Relaxed structures: NaCrF6

In NaCrF6, one Na atom in 4 was replaced by Ca or Sr. All runs used one cell of 32 atoms, in which the atoms and the lattice relaxed.

NaCrF6 (Fm-3m), spin-polarized, relaxed in BLYP (SIESTA):
{"group": "Fm-3m", "cell": {"a": 8.288}, "sites": [["Cr", "4b", 0, 0, 0.5], ["F", "24e", 0, 0, 0.2827], ["Na", "4a", 0, 0, 0]]}

Ca substituting for Na in NaCrF6 (Fm-3m), 1 in 4, spin-polarized, relaxed in r2SCAN (our DFT code):
{"group": "Pm-3m", "cell": {"a": 8.099}, "sites": [["Ca", "1a", 0, 0, 0], ["Cr", "1b", 0.5, 0.5, 0.5], ["Cr", "3d", 0, 0, 0.5], ["F", "6e", 0, 0, 0.2753], ["F", "6f", 0.2822, 0.5, 0.5], ["F", "12h", 0, 0.2181, 0.5], ["Na", "3c", 0, 0.5, 0.5]]}

Ca substituting for Na in NaCrF6 (Fm-3m), 1 in 4, spin-polarized, relaxed in PBEsol (our DFT code):
{"group": "Pm-3m", "cell": {"a": 8.127}, "sites": [["Ca", "1a", 0, 0, 0], ["Cr", "1b", 0.5, 0.5, 0.5], ["Cr", "3d", 0, 0, 0.5], ["F", "6e", 0, 0, 0.2757], ["F", "6f", 0.2824, 0.5, 0.5], ["F", "12h", 0, 0.217, 0.5], ["Na", "3c", 0, 0.5, 0.5]]}

Ca substituting for Na in NaCrF6 (Fm-3m), 1 in 4, spin-polarized, relaxed in r2SCAN+rVV10 (our DFT code):
{"group": "Pm-3m", "cell": {"a": 8.057}, "sites": [["Ca", "1a", 0, 0, 0], ["Cr", "1b", 0.5, 0.5, 0.5], ["Cr", "3d", 0, 0, 0.5], ["F", "6e", 0, 0, 0.2748], ["F", "6f", 0.2812, 0.5, 0.5], ["F", "12h", 0, 0.2191, 0.5], ["Na", "3c", 0, 0.5, 0.5]]}

Ca substituting for Na in NaCrF6 (Fm-3m), 1 in 4, spin-polarized, relaxed in BLYP (SIESTA):
{"group": "Pm-3m", "cell": {"a": 8.287}, "sites": [["Ca", "1a", 0, 0, 0], ["Cr", "1b", 0.5, 0.5, 0.5], ["Cr", "3d", 0, 0, 0.5], ["F", "6e", 0, 0, 0.2761], ["F", "6f", 0.2825, 0.5, 0.5], ["F", "12h", 0, 0.217, 0.5], ["Na", "3c", 0, 0.5, 0.5]]}

Sr substituting for Na in NaCrF6 (Fm-3m), 1 in 4, spin-polarized, relaxed in r2SCAN (our DFT code):
{"group": "Pm-3m", "cell": {"a": 8.27}, "sites": [["Cr", "1b", 0.5, 0.5, 0.5], ["Cr", "3d", 0, 0, 0.5], ["F", "6e", 0, 0, 0.2822], ["F", "6f", 0.286, 0.5, 0.5], ["F", "12h", 0, 0.2143, 0.5], ["Na", "3c", 0, 0.5, 0.5], ["Sr", "1a", 0, 0, 0]]}

Sr substituting for Na in NaCrF6 (Fm-3m), 1 in 4, spin-polarized, relaxed in PBEsol (our DFT code):
{"group": "Pm-3m", "cell": {"a": 8.29}, "sites": [["Cr", "1b", 0.5, 0.5, 0.5], ["Cr", "3d", 0, 0, 0.5], ["F", "6e", 0, 0, 0.2822], ["F", "6f", 0.2861, 0.5, 0.5], ["F", "12h", 0, 0.2134, 0.5], ["Na", "3c", 0, 0.5, 0.5], ["Sr", "1a", 0, 0, 0]]}

Sr substituting for Na in NaCrF6 (Fm-3m), 1 in 4, spin-polarized, relaxed in r2SCAN+rVV10 (our DFT code):
{"group": "Pm-3m", "cell": {"a": 8.224}, "sites": [["Cr", "1b", 0.5, 0.5, 0.5], ["Cr", "3d", 0, 0, 0.5], ["F", "6e", 0, 0, 0.2816], ["F", "6f", 0.285, 0.5, 0.5], ["F", "12h", 0, 0.2154, 0.5], ["Na", "3c", 0, 0.5, 0.5], ["Sr", "1a", 0, 0, 0]]}
